Relaxed structures: BaSr8Ca4

The outermost plane of Ca on both faces of a (100) film of BaSr8Ca4 was replaced by Li, Na or Eu. The film has 13 atoms in its cell. They relaxed, at the in-plane lattice that an earlier step gave it.

A (100) film of BaSr8Ca4, about 7 Å thick (on the ordered crystal's own axes), relaxed in PBEsol (our DFT code):
13
Lattice="5.8281 0 0 0 14.7621 0 0 0 19.8892" pbc="T T F"
Ca 2.914 5.364 6.612
Sr 0 8.244 7.056
Ca 2.914 10.855 8.049
Sr 0 13.495 8.282
Sr 2.914 1.66 8.633
Sr 0 4.546 9.176
Ba 2.914 7.381 9.945
Sr 0 10.217 10.713
Sr 2.914 13.102 11.257
Sr 0 1.267 11.607
Ca 2.914 3.907 11.84
Sr 0 6.518 12.833
Ca 2.914 9.398 13.277

A (100) film of BaSr8Ca4, about 7 Å thick (on the ordered crystal's own axes), relaxed in BLYP (SIESTA):
13
Lattice="5.8281 0 0 0 14.7621 0 0 0 19.8892" pbc="T T F"
Ca 2.914 5.382 6.636
Sr 0 8.267 7.095
Ca 2.914 10.859 8.139
Sr 0 13.42 8.359
Sr 2.914 1.615 8.601
Sr 0 4.589 9.157
Ba 2.914 7.381 9.945
Sr 0 10.173 10.733
Sr 2.914 13.147 11.289
Sr 0 1.342 11.53
Ca 2.914 3.903 11.75
Sr 0 6.495 12.794
Ca 2.914 9.381 13.253

A (100) film of BaSr8Ca4, about 7 Å thick (on the ordered crystal's own axes), with Li for the outermost Ca, relaxed in PBEsol (our DFT code):
13
Lattice="5.8281 0 0 0 14.7621 0 0 0 19.6645" pbc="T T F"
Li 2.914 5.493 6.822
Sr 0 8.201 6.944
Ca 2.914 10.843 7.969
Sr 0 13.477 8.206
Sr 2.914 1.664 8.502
Sr 0 4.574 9.025
Ba 2.914 7.381 9.832
Sr 0 10.188 10.639
Sr 2.914 13.098 11.162
Sr 0 1.286 11.458
Ca 2.914 3.919 11.695
Sr 0 6.561 12.72
Li 2.914 9.269 12.842

A (100) film of BaSr8Ca4, about 7 Å thick (on the ordered crystal's own axes), with Na for the outermost Ca, relaxed in PBEsol (our DFT code):
13
Lattice="5.8281 0 0 0 14.7621 0 0 0 19.6645" pbc="T T F"
Na 2.914 5.513 6.427
Sr 0 8.355 6.978
Ca 2.914 10.894 8.001
Sr 0 13.462 8.215
Sr 2.914 1.62 8.485
Sr 0 4.565 8.985
Ba 2.914 7.381 9.832
Sr 0 10.197 10.68
Sr 2.914 13.142 11.179
Sr 0 1.3 11.45
Ca 2.914 3.868 11.663
Sr 0 6.407 12.687
Na 2.914 9.249 13.237

A (100) film of BaSr8Ca4, about 7 Å thick (on the ordered crystal's own axes), with Na for the outermost Ca, relaxed in BLYP (SIESTA):
13
Lattice="5.8281 0 0 0 14.7621 0 0 0 19.6645" pbc="T T F"
Na 2.914 5.551 6.448
Sr 0 8.467 6.999
Ca 2.914 10.917 8.174
Sr 0 13.38 8.294
Sr 2.914 1.532 8.403
Sr 0 4.584 8.886
Ba 2.914 7.381 9.832
Sr 0 10.178 10.779
Sr 2.914 13.23 11.262
Sr 0 1.382 11.371
Ca 2.914 3.845 11.491
Sr 0 6.295 12.666
Na 2.914 9.211 13.217

A (100) film of BaSr8Ca4, about 7 Å thick (on the ordered crystal's own axes), with Eu for the outermost Ca, spin-polarized, relaxed in PBEsol (our DFT code):
13
Lattice="5.8281 0 0 0 14.7621 0 0 0 19.6645" pbc="T T F"
Eu 2.914 5.36 6.368
Sr 0 8.291 6.951
Ca 2.914 10.859 7.95
Sr 0 13.492 8.169
Sr 2.914 1.651 8.514
Sr 0 4.544 9.042
Ba 2.914 7.381 9.832
Sr 0 10.218 10.623
Sr 2.914 13.111 11.15
Sr 0 1.27 11.496
Ca 2.914 3.903 11.714
Sr 0 6.471 12.714
Eu 2.914 9.402 13.297
